Relaxed structures: RuAlO4

In RuAlO4, every Ru atom was replaced by Fe or Os. Each began in the structure of RuAlO4, and the atoms and the lattice relaxed within its symmetry.

FeAlO4 (P21/c), held on the lattice of RuAlO4, spin-polarized, relaxed in r2SCAN (VASP):
{"group": "P2_1/c", "cell": {"a": 5.356, "b": 4.491, "c": 5.388, "beta": 114.19}, "sites": [["Al", "2a", 0, 0, 0], ["Fe", "2d", 0.5, 0, 0.5], ["O", "4e", 0.161, 0.684, 0.8533], ["O", "4e", 0.3493, 0.2015, 0.1644]]}
